Relaxed structures: LiInO2

In LiInO2, one Li atom in 8 was replaced by Mn or Zn. All runs used one cell of 32 atoms, in which the atoms and the lattice relaxed.

Mn substituting for Li in LiInO2 (I41/amd), 1 in 8, spin-polarized, relaxed in r2SCAN (VASP):
{"group": "I-42m", "cell": {"a": 6.213, "c": 18.479}, "sites": [["In", "4c", 0, 0.5, 0], ["In", "4e", 0, 0, 0.2488], ["In", "8i", 0.2473, 0.2473, 0.3727], ["Li", "2b", 0, 0, 0.5], ["Li", "4d", 0, 0.5, 0.25], ["Li", "8i", 0.2472, 0.2472, 0.6318], ["Mn", "2a", 0, 0, 0], ["O", "4e", 0, 0, 0.1276], ["O", "4e", 0, 0, 0.3681], ["O", "8h", 0, 0.5, 0.1189], ["O", "8i", 0.2484, 0.2484, 0.9927], ["O", "8i", 0.25, 0.25, 0.7539]]}

Mn substituting for Li in LiInO2 (I41/amd), 1 in 8, spin-polarized, relaxed in PBEsol (VASP):
{"group": "I-42m", "cell": {"a": 6.215, "c": 18.433}, "sites": [["In", "4c", 0, 0.5, 0], ["In", "4e", 0, 0, 0.249], ["In", "8i", 0.2475, 0.2475, 0.3728], ["Li", "2b", 0, 0, 0.5], ["Li", "4d", 0, 0.5, 0.25], ["Li", "8i", 0.2478, 0.2478, 0.6302], ["Mn", "2a", 0, 0, 0], ["O", "4e", 0, 0, 0.1272], ["O", "4e", 0, 0, 0.3686], ["O", "8h", 0, 0.5, 0.1185], ["O", "8i", 0.2472, 0.2472, 0.993], ["O", "8i", 0.25, 0.25, 0.7542]]}

Zn substituting for Li in LiInO2 (I41/amd), 1 in 8, relaxed in r2SCAN (VASP):
{"group": "I-42m", "cell": {"a": 6.197, "c": 18.45}, "sites": [["In", "4c", 0, 0.5, 0], ["In", "4e", 0, 0, 0.2496], ["In", "8i", 0.2487, 0.2487, 0.3731], ["Li", "2b", 0, 0, 0.5], ["Li", "4d", 0, 0.5, 0.25], ["Li", "8i", 0.2481, 0.2481, 0.6295], ["O", "4e", 0, 0, 0.1279], ["O", "4e", 0, 0, 0.3699], ["O", "8h", 0, 0.5, 0.1186], ["O", "8i", 0.2434, 0.2434, 0.9935], ["O", "8i", 0.25, 0.25, 0.7544], ["Zn", "2a", 0, 0, 0]]}

Zn substituting for Li in LiInO2 (I41/amd), 1 in 8, relaxed in PBEsol (VASP):
{"group": "I-42m", "cell": {"a": 6.2, "c": 18.414}, "sites": [["In", "4c", 0, 0.5, 0], ["In", "4e", 0, 0, 0.2497], ["In", "8i", 0.2487, 0.2487, 0.3731], ["Li", "2b", 0, 0, 0.5], ["Li", "4d", 0, 0.5, 0.25], ["Li", "8i", 0.249, 0.249, 0.6292], ["O", "4e", 0, 0, 0.128], ["O", "4e", 0, 0, 0.37], ["O", "8h", 0, 0.5, 0.1184], ["O", "8i", 0.2429, 0.2429, 0.9935], ["O", "8i", 0.25, 0.25, 0.7545], ["Zn", "2a", 0, 0, 0]]}
